Trigonal Mg4Rh2NiAu from first principles

This crystal was derived from Mg4Rh2PtAu (R-3m) by replacing Pt by Ni.

Structure relaxed by r2SCAN in the program VASP. Relaxed separately: PBEsol (VASP) and the machine-learned potential SevenNet-0.

Computing times, on virtual CPUs of a shared Intel Xeon server
Method | k-points | One run
r2SCAN (VASP) | 9×9×9 | 2.8 min on 4 CPUs
PBEsol (VASP) | 9×9×9 | 2.5 min on 1 CPU
mBEEF (VASP) | 9×9×9 | 6 min on 2 CPUs
SevenNet-0 | n/a | under 1 s on 1 CPU
One run is the wall time to compute the 8-atom cell from scratch, at fixed geometry with those k-points, plus any analysis of its bands, orbitals and charges, which differs between methods.

The properties listed below are for a state with no moment on Ni. The density of states is a broadened average over interpolated bands, and can be 20% or more from the value at the Fermi level itself.

The crystal is trigonal (R-3m). Its primitive cell in JSON:
{"lattice_angstrom": [[2.1915, -3.7958, 0.0], [4.383, 0.0, 0.0], [-2.1915, 1.2653, 7.166]], "species": ["Mg", "Mg", "Mg", "Mg", "Rh", "Rh", "Ni", "Au"], "fractional": [[0.1213, 0.1213, 0.3638], [0.8787, 0.8787, 0.6362], [0.3719, 0.3719, 0.1158], [0.6281, 0.6281, 0.8842], [0.2499, 0.2499, 0.7496], [0.7501, 0.7501, 0.2504], [0.0, 0.0, 0.0], [0.5, 0.5, 0.5]]}

At 0 K, SevenNet-0 finds no imaginary vibration in a supercell of 32 atoms.

Method | Formation energy (eV/atom) | Volume per atom (Å³) | Bulk modulus (GPa) | Density of states at E_F (states/eV per atom)
r2SCAN | −0.471 | 14.90 | n/a | 0.19
PBEsol | −0.414 | 14.83 | n/a | 0.23
SevenNet-0 | −0.477 | 15.48 | 107 | n/a

It has no band gap in r2SCAN, and the states at the Fermi level are mainly Rh d and Ni d.